Triclinic Ag3AuSn2S4Te2 from first principles

This crystal was derived from Ag2SnS2Te (Cmc21) by replacing 25% of the Ag by Au in an ordered pattern.

How was it computed?
We optimised the atoms and lattice with plane-wave PBEsol in VASP. We then ran the hybrid HSE06 (VASP) on the result. For comparison we relaxed it with the machine-learned potential PET-OMAD-S+D3(BJ).

Computing times, on virtual CPUs of a shared Intel Xeon server
Method | k-points | One run
PBEsol (VASP) | 4×4×4 | not given
r2SCAN (GPAW) | 4×4×4 | 18 min on 8 CPUs
B3PW91 (VASP) | 2×2×2 | not given
HSE06 (VASP) | 2×2×2 | not given
PET-OMAD-S+D3(BJ) | n/a | under 1 s on 1 CPU
One run is the wall time to compute the 12-atom cell from scratch, at fixed geometry with those k-points, plus any analysis of its bands, orbitals and charges, which differs between methods.

An atom moved by 1.0 Å as the cell relaxed, so its bonds may not be those that it was built with. Spin-orbit coupling is left out of the properties listed below, though the crystal holds Te. The formation energy's elemental references include the S8 molecule.

What does the calculation predict?
Band gap (eV): PBEsol gives 0.72, HSE06 gives 1.55
Formation energy (eV/atom): PBEsol gives −0.141, PET-OMAD-S+D3(BJ) gives −0.136
Volume per atom (Å³): PBEsol gives 26.06, PET-OMAD-S+D3(BJ) gives 24.48
Bulk modulus (GPa): PET-OMAD-S+D3(BJ) gives 35

In PBEsol the gap is nearly direct; the valence edge is mainly S p and Ag d.

What is known of its stability?
At 0 K, PET-OMAD-S+D3(BJ) finds no imaginary vibration at the zone centre.

Where are the atoms?
The crystal is triclinic (P1). Its primitive cell in extended XYZ format, in Å:
12
Lattice="6.0618 -3.6621 0.0314 6.0988 3.7251 0.0152 0.0264 -0.0165 6.9639" pbc="T T T"
S 8.172 -2.201 2.569
S 9.962 -1.193 6.053
S 10.128 1.29 2.406
S 8.112 2.454 5.834
Au 1.965 0.341 0.524
Ag 10.147 -0.892 3.631
Ag 10.115 1.195 6.802
Ag 2.273 -0.907 3.307
Sn 5.981 -1.28 3.143
Sn 5.981 1.42 6.517
Te 6.34 -1.307 5.924
Te 6.134 1.406 2.375